Relaxed structures: BaYLiSe3

In BaYLiSe3, every Se atom was replaced by S or Te. Each began in the structure of BaYLiSe3, and the atoms and the lattice relaxed within its symmetry.

BaYLiSe3 (P21/m), relaxed in HSE06 (VASP):
{"group": "P2_1/m", "cell": {"a": 8.825, "b": 4.224, "c": 9.221, "beta": 105.06}, "sites": [["Ba", "2e", 0.1937, 0.75, 0.243], ["Li", "2e", 0.0852, 0.75, 0.5911], ["Se", "2e", 0.1158, 0.75, 0.8686], ["Se", "2e", 0.2094, 0.25, 0.5241], ["Se", "2e", 0.4489, 0.25, 0.1632], ["Y", "2e", 0.3289, 0.25, 0.8406]]}

BaYLiSe3 (P21/m), relaxed in r2SCAN (VASP):
{"group": "P2_1/m", "cell": {"a": 8.836, "b": 4.236, "c": 9.253, "beta": 105.02}, "sites": [["Ba", "2e", 0.1946, 0.75, 0.2433], ["Li", "2e", 0.0849, 0.75, 0.5917], ["Se", "2e", 0.115, 0.75, 0.8686], ["Se", "2e", 0.2097, 0.25, 0.5248], ["Se", "2e", 0.4491, 0.25, 0.1633], ["Y", "2e", 0.3285, 0.25, 0.8409]]}

BaYLiS3 (P21/m), relaxed in PBEsol (Quantum ESPRESSO):
{"group": "P2_1/m", "cell": {"a": 8.42, "b": 4.026, "c": 8.776, "beta": 105.12}, "sites": [["Ba", "2e", 0.1941, 0.75, 0.2426], ["Li", "2e", 0.0859, 0.75, 0.5924], ["S", "2e", 0.1171, 0.75, 0.8681], ["S", "2e", 0.2048, 0.25, 0.5252], ["S", "2e", 0.4504, 0.25, 0.1623], ["Y", "2e", 0.3289, 0.25, 0.8406]]}

BaYLiS3 (P21/m), relaxed in r2SCAN (VASP):
{"group": "P2_1/m", "cell": {"a": 8.526, "b": 4.076, "c": 8.862, "beta": 104.94}, "sites": [["Ba", "2e", 0.1931, 0.75, 0.2426], ["Li", "2e", 0.0872, 0.75, 0.5934], ["S", "2e", 0.119, 0.75, 0.8671], ["S", "2e", 0.2022, 0.25, 0.5255], ["S", "2e", 0.4495, 0.25, 0.1618], ["Y", "2e", 0.3298, 0.25, 0.8396]]}

BaYLiTe3 (P21/m), relaxed in PBEsol (Quantum ESPRESSO):
{"group": "P2_1/m", "cell": {"a": 9.176, "b": 4.471, "c": 9.822, "beta": 105.12}, "sites": [["Ba", "2e", 0.196, 0.75, 0.2477], ["Li", "2e", 0.0859, 0.75, 0.5924], ["Te", "2e", 0.1068, 0.75, 0.8744], ["Te", "2e", 0.2243, 0.25, 0.5248], ["Te", "2e", 0.4489, 0.25, 0.1669], ["Y", "2e", 0.3259, 0.25, 0.8449]]}

BaYLiTe3 (P21/m), relaxed in r2SCAN (VASP):
{"group": "P2_1/m", "cell": {"a": 9.374, "b": 4.536, "c": 9.972, "beta": 104.99}, "sites": [["Ba", "2e", 0.1944, 0.75, 0.2453], ["Li", "2e", 0.0859, 0.75, 0.5908], ["Te", "2e", 0.1103, 0.75, 0.8712], ["Te", "2e", 0.2204, 0.25, 0.5241], ["Te", "2e", 0.4473, 0.25, 0.164], ["Y", "2e", 0.3274, 0.25, 0.8421]]}

BaYLiTe3 (P21/m), held on the lattice of BaYLiSe3, relaxed in HSE06 (VASP):
{"group": "P2_1/m", "cell": {"a": 8.824, "b": 4.225, "c": 9.221, "beta": 105.05}, "sites": [["Ba", "2e", 0.2005, 0.75, 0.2537], ["Li", "2e", 0.0824, 0.75, 0.5936], ["Te", "2e", 0.0968, 0.75, 0.8793], ["Te", "2e", 0.2274, 0.25, 0.5281], ["Te", "2e", 0.4578, 0.25, 0.1879], ["Y", "2e", 0.3235, 0.25, 0.8567]]}

BaYLiTe3 (P21/m), held on the lattice of BaYLiSe3, relaxed in PBEsol (Quantum ESPRESSO):
{"group": "P2_1/m", "cell": {"a": 8.692, "b": 4.189, "c": 9.145, "beta": 105.1}, "sites": [["Ba", "2e", 0.2028, 0.75, 0.2559], ["Li", "2e", 0.0827, 0.75, 0.5949], ["Te", "2e", 0.093, 0.75, 0.8811], ["Te", "2e", 0.2316, 0.25, 0.5301], ["Te", "2e", 0.4608, 0.25, 0.1913], ["Y", "2e", 0.3226, 0.25, 0.8609]]}

BaYLiTe3 (P21/m), held on the lattice of BaYLiSe3, relaxed in r2SCAN (VASP):
{"group": "P2_1/m", "cell": {"a": 8.836, "b": 4.236, "c": 9.253, "beta": 105.02}, "sites": [["Ba", "2e", 0.2002, 0.75, 0.2539], ["Li", "2e", 0.083, 0.75, 0.595], ["Te", "2e", 0.0976, 0.75, 0.8793], ["Te", "2e", 0.2265, 0.25, 0.5281], ["Te", "2e", 0.4569, 0.25, 0.1871], ["Y", "2e", 0.324, 0.25, 0.8562]]}
